Relaxed structures: CuGe2As3

In CuGe2As3, a fraction x of the Ge atoms was replaced by Pb. Every composition used one cell of 12 atoms with 4 of these sites, and the atoms and the lattice relaxed.

CuGe2As3 (Cc), relaxed in HSE06:
{"group": "Cc", "cell": {"a": 6.852, "b": 11.918, "c": 6.864, "beta": 109.12}, "sites": [["As", "4a", 0.3694, 0.0811, 0.1302], ["As", "4a", 0.3849, 0.2525, 0.6269], ["As", "4a", 0.3941, 0.4203, 0.1388], ["Cu", "4a", 0.0012, 0.0836, 0.0016], ["Ge", "4a", 0.0011, 0.2495, 0.5101], ["Ge", "4a", 0.0227, 0.4176, 0.0117]]}

CuGe2As3 (Cc), relaxed in HISS:
{"group": "Cc", "cell": {"a": 6.807, "b": 11.848, "c": 6.813, "beta": 109.05}, "sites": [["As", "4a", 0.3711, 0.0809, 0.1305], ["As", "4a", 0.3844, 0.2519, 0.6275], ["As", "4a", 0.3927, 0.4191, 0.1377], ["Cu", "4a", 0.0018, 0.0834, 0.0024], ["Ge", "4a", 0.0012, 0.2499, 0.5101], ["Ge", "4a", 0.0223, 0.4173, 0.0113]]}

Cu2PbGe3As6 (P1), relaxed in PBEsol:
12
Lattice="3.4631 -6.0545 0.0051 3.4761 6.062 0.0173 -2.2906 0.0042 6.5653" pbc="T T T"
Cu 3.491 -5.067 0.037
Ge 3.579 -0.928 0.079
Ge 3.489 3.063 0.073
As 2.417 -3.057 0.653
As 5.893 -0.927 0.931
As 2.25 1.032 0.891
Cu 2.329 5.026 3.251
Pb 2.284 -3.074 3.372
Ge 2.447 1.003 3.405
As 0.995 -0.818 4.18
As 1.409 3.096 4.172
As 4.668 0.715 4.301

Cu2PbGe3As6 (P1), relaxed in HSE06:
12
Lattice="3.4738 -6.0846 0.0151 3.4862 6.0918 0.0314 -2.2748 0.0065 6.5876" pbc="T T T"
Cu 3.498 -5.093 0.052
Ge 3.592 -0.938 0.088
Ge 3.494 3.063 0.083
As 2.404 -3.039 0.682
As 5.89 -0.982 0.928
As 2.293 1.03 0.919
Cu 2.345 5.056 3.272
Pb 2.306 -3.074 3.394
Ge 2.474 1.013 3.431
As 1.046 -0.823 4.212
As 1.41 3.086 4.207
As 4.688 0.77 4.314

CuPbGeAs3 (P1), relaxed in PBEsol:
12
Lattice="3.5398 -6.1567 -0.0012 3.5455 6.16 -0.0072 -2.3685 -0.0044 6.6761" pbc="T T T"
Pb 3.706 -0.941 0.087
Ge 3.589 3.107 0.092
As 2.415 -3.295 0.69
As 2.206 1.211 0.926
As 2.716 5.2 1.019
Cu 2.309 5.093 3.321
Pb 2.303 -3.148 3.409
Ge 2.444 1.075 3.424
As 0.995 -0.818 4.048
As 4.703 0.728 4.313
As 1.378 3.155 4.27
Cu 1.206 -5.211 6.654

CuPbGeAs3 (P1), relaxed in HSE06:
12
Lattice="3.5522 -6.1818 0.0069 3.5538 6.1827 -0.0008 -2.3619 -0.0045 6.7141" pbc="T T T"
Pb 3.718 -0.949 0.089
Ge 3.588 3.102 0.097
As 2.405 -3.27 0.716
As 2.247 1.197 0.952
As 2.687 5.173 1.001
Cu 2.325 5.115 3.346
Pb 2.323 -3.149 3.43
Ge 2.471 1.082 3.452
As 1.051 -0.825 4.096
As 4.718 0.783 4.327
As 1.373 3.136 4.313
Cu 1.216 -5.231 6.701

CuPbGeAs3 (P1), relaxed in HISS:
12
Lattice="3.5282 -6.1416 0.0087 3.5309 6.1432 0.0047 -2.3392 -0.0027 6.6656" pbc="T T T"
Pb 3.692 -0.948 0.091
Ge 3.561 3.08 0.096
As 2.381 -3.234 0.721
As 2.249 1.183 0.95
As 2.656 5.128 0.987
Cu 2.319 5.084 3.331
Pb 2.31 -3.124 3.41
Ge 2.461 1.077 3.43
As 1.063 -0.821 4.077
As 4.686 0.797 4.295
As 1.359 3.106 4.284
Cu 1.218 -5.189 6.66

Cu2Pb3GeAs6 (P1), relaxed in PBEsol:
12
Lattice="3.6125 -6.2577 -0.0135 3.6048 6.2532 -0.0243 -2.4403 -0.0045 6.8272" pbc="T T T"
Pb 3.767 -0.97 0.089
Pb 3.626 3.178 0.072
As 2.626 -3.358 0.758
As 2.153 1.042 0.99
As 6.268 -0.772 1.09
Cu 2.359 5.226 3.407
Pb 2.359 -3.211 3.462
Ge 2.459 1.031 3.474
As 1.014 -0.867 4.17
As 1.416 3.193 4.158
As 4.763 0.748 4.381
Cu 1.192 -5.289 6.744

Cu2Pb3GeAs6 (P1), relaxed in HSE06:
12
Lattice="3.6241 -6.2903 0.0042 3.6178 6.2866 -0.0146 -2.4226 -0.009 6.8534" pbc="T T T"
Pb 3.784 -0.97 0.107
Pb 3.638 3.187 0.089
As 2.617 -3.332 0.784
As 2.2 1.05 1.015
As 6.265 -0.82 1.086
Cu 2.377 5.242 3.429
Pb 2.386 -3.224 3.484
Ge 2.491 1.03 3.502
As 1.08 -0.887 4.218
As 1.413 3.163 4.207
As 4.78 0.808 4.391
Cu 1.211 -5.314 6.785

CuPb2As3 (Cc), relaxed in PBEsol:
{"group": "Cc", "cell": {"a": 7.372, "b": 12.69, "c": 7.383, "beta": 110.13}, "sites": [["As", "4a", 0.3379, 0.0836, 0.1172], ["As", "4a", 0.3966, 0.2693, 0.6189], ["As", "4a", 0.4156, 0.4401, 0.1619], ["Cu", "4a", 0.4967, 0.4207, 0.4956], ["Pb", "4a", 0.0052, 0.2421, 0.5134], ["Pb", "4a", 0.0215, 0.4182, 0.0125]]}

CuPb2As3 (Cc), relaxed in HSE06:
{"group": "Cc", "cell": {"a": 7.397, "b": 12.767, "c": 7.411, "beta": 110.1}, "sites": [["As", "4a", 0.3451, 0.0837, 0.1198], ["As", "4a", 0.395, 0.2654, 0.6211], ["As", "4a", 0.4106, 0.4361, 0.1564], ["Cu", "4a", 0.4958, 0.4198, 0.4956], ["Pb", "4a", 0.005, 0.2429, 0.5135], ["Pb", "4a", 0.022, 0.4184, 0.0131]]}

CuPb2As3 (Cc), relaxed in HISS:
{"group": "Cc", "cell": {"a": 7.341, "b": 12.678, "c": 7.36, "beta": 109.94}, "sites": [["As", "4a", 0.3479, 0.0836, 0.1211], ["As", "4a", 0.3938, 0.2641, 0.6217], ["As", "4a", 0.4088, 0.4347, 0.1549], ["Cu", "4a", 0.4963, 0.4195, 0.496], ["Pb", "4a", 0.0043, 0.2431, 0.5129], ["Pb", "4a", 0.0223, 0.4183, 0.0128]]}
